Relaxed structures: GdTi2Ir2

In GdTi2Ir2, a fraction x of the Gd atoms was replaced by Lu. Every composition used one cell of 10 atoms with 2 of these sites, and the atoms and the lattice relaxed.

GdTi2Ir2 (Fmmm), spin-polarized, relaxed in PBEsol:
{"group": "Fmmm", "cell": {"a": 5.945, "b": 5.948, "c": 10.678}, "sites": [["Gd", "4a", 0, 0, 0], ["Ir", "8i", 0, 0, 0.3796], ["Ti", "8f", 0.25, 0.25, 0.25]]}

GdTi2Ir2 (Fmmm), spin-polarized, relaxed in r2SCAN:
{"group": "Fmmm", "cell": {"a": 5.979, "b": 5.991, "c": 10.792}, "sites": [["Gd", "4a", 0, 0, 0], ["Ir", "8i", 0, 0, 0.3799], ["Ti", "8f", 0.25, 0.25, 0.25]]}

GdTi2Ir2 (Fmmm), spin-polarized, relaxed in HSE06:
{"group": "Fmmm", "cell": {"a": 5.967, "b": 5.969, "c": 10.804}, "sites": [["Gd", "4a", 0, 0, 0], ["Ir", "8i", 0, 0, 0.3798], ["Ti", "8f", 0.25, 0.25, 0.25]]}

GdLuTi4Ir4 (Cmmm), spin-polarized, relaxed in r2SCAN:
{"group": "Cmmm", "cell": {"a": 5.951, "b": 10.753, "c": 5.963}, "sites": [["Gd", "2c", 0, 0.5, 0.5], ["Ir", "4i", 0, 0.3812, 0], ["Ir", "4j", 0, 0.1195, 0.5], ["Lu", "2a", 0, 0, 0], ["Ti", "8m", 0.25, 0.25, 0.2483]]}

GdLuTi4Ir4 (Cmmm), spin-polarized, relaxed in HSE06:
{"group": "Cmmm", "cell": {"a": 5.949, "b": 10.771, "c": 5.937}, "sites": [["Gd", "2c", 0, 0.5, 0.5], ["Ir", "4i", 0, 0.3812, 0], ["Ir", "4j", 0, 0.1196, 0.5], ["Lu", "2a", 0, 0, 0], ["Ti", "8m", 0.25, 0.25, 0.2489]]}

LuTi2Ir2 (Fmmm), relaxed in PBEsol:
{"group": "Fmmm", "cell": {"a": 5.884, "b": 5.89, "c": 10.657}, "sites": [["Ir", "8i", 0, 0, 0.3816], ["Lu", "4a", 0, 0, 0], ["Ti", "8f", 0.25, 0.25, 0.25]]}

LuTi2Ir2 (Fmmm), relaxed in r2SCAN:
{"group": "Fmmm", "cell": {"a": 5.927, "b": 5.94, "c": 10.708}, "sites": [["Ir", "8i", 0, 0, 0.382], ["Lu", "4a", 0, 0, 0], ["Ti", "8f", 0.25, 0.25, 0.25]]}

LuTi2Ir2 (Fmmm), relaxed in HSE06:
{"group": "Fmmm", "cell": {"a": 5.938, "b": 5.949, "c": 10.655}, "sites": [["Ir", "8i", 0, 0, 0.3821], ["Lu", "4a", 0, 0, 0], ["Ti", "8f", 0.25, 0.25, 0.25]]}
